Relaxed structures: Y2ZnMnO6

In Y2ZnMnO6, the spins of the Mn atoms were started parallel, alternating in sign from one plane of Mn to the next, or absent. Indices refer to the conventional cell of the ordered crystal (C2/m). The atoms, the lattice and the sizes of the moments relaxed in each state.

Y2ZnMnO6 (C2/m), spins ferromagnetic, relaxed in r2SCAN (VASP):
{"group": "C2/m", "cell": {"a": 9.329, "b": 5.316, "c": 5.377, "beta": 123.89}, "sites": [["Mn", "2d", 0, 0.5, 0.5], ["O", "4i", 0.2334, 0.5, 0.8439], ["O", "8j", 0.0643, 0.2556, 0.3256], ["Y", "4i", 0.2484, 0, 0.7267], ["Zn", "2a", 0, 0, 0]]}

Y2ZnMnO6 (C2/m), spins alternating (001) planes, relaxed in PBEsol (Quantum ESPRESSO):
{"group": "C2/m", "cell": {"a": 9.272, "b": 5.283, "c": 5.358, "beta": 123.72}, "sites": [["Mn", "2d", 0, 0.5, 0.5], ["O", "4i", 0.2327, 0.5, 0.8442], ["O", "8j", 0.0655, 0.2553, 0.3267], ["Y", "4i", 0.2481, 0, 0.7257], ["Zn", "2a", 0, 0, 0]]}

Y2ZnMnO6 (C2/m), spins alternating (010) planes, relaxed in PBEsol (Quantum ESPRESSO):
{"group": "C2/m", "cell": {"a": 9.273, "b": 5.283, "c": 5.356, "beta": 123.7}, "sites": [["Mn", "2d", 0, 0.5, 0.5], ["O", "4i", 0.2326, 0.5, 0.8442], ["O", "8j", 0.0654, 0.2553, 0.3266], ["Y", "4i", 0.2481, 0, 0.7256], ["Zn", "2a", 0, 0, 0]]}

Y2ZnMnO6 (started in C2/m), spins alternating (110) planes, relaxed in PBEsol (Quantum ESPRESSO):
{"group": "P-1", "cell": {"a": 5.281, "b": 5.329, "c": 5.356, "alpha": 118.8, "beta": 90.12, "gamma": 119.53}, "sites": [["Mn", "1f", 0.5, 0, 0.5], ["O", "2i", 0.1892, 0.8693, 0.6722], ["O", "2i", 0.2686, 0.5347, 0.1558], ["O", "2i", 0.3214, 0.131, 0.3258], ["Y", "2i", 0.2491, 0.4963, 0.7257], ["Zn", "1a", 0, 0, 0]]}

Y2ZnMnO6 (C2/m), no spin, relaxed in PBEsol (Quantum ESPRESSO):
{"group": "C2/m", "cell": {"a": 9.169, "b": 5.255, "c": 5.361, "beta": 123.16}, "sites": [["Mn", "2d", 0, 0.5, 0.5], ["O", "4i", 0.2306, 0.5, 0.843], ["O", "8j", 0.0651, 0.254, 0.3272], ["Y", "4i", 0.246, 0, 0.7245], ["Zn", "2a", 0, 0, 0]]}

Y2ZnMnO6 (C2/m), no spin, relaxed in r2SCAN (VASP):
{"group": "C2/m", "cell": {"a": 9.239, "b": 5.29, "c": 5.38, "beta": 123.5}, "sites": [["Mn", "2d", 0, 0.5, 0.5], ["O", "4i", 0.2316, 0.5, 0.843], ["O", "8j", 0.064, 0.2546, 0.3257], ["Y", "4i", 0.2466, 0, 0.7257], ["Zn", "2a", 0, 0, 0]]}
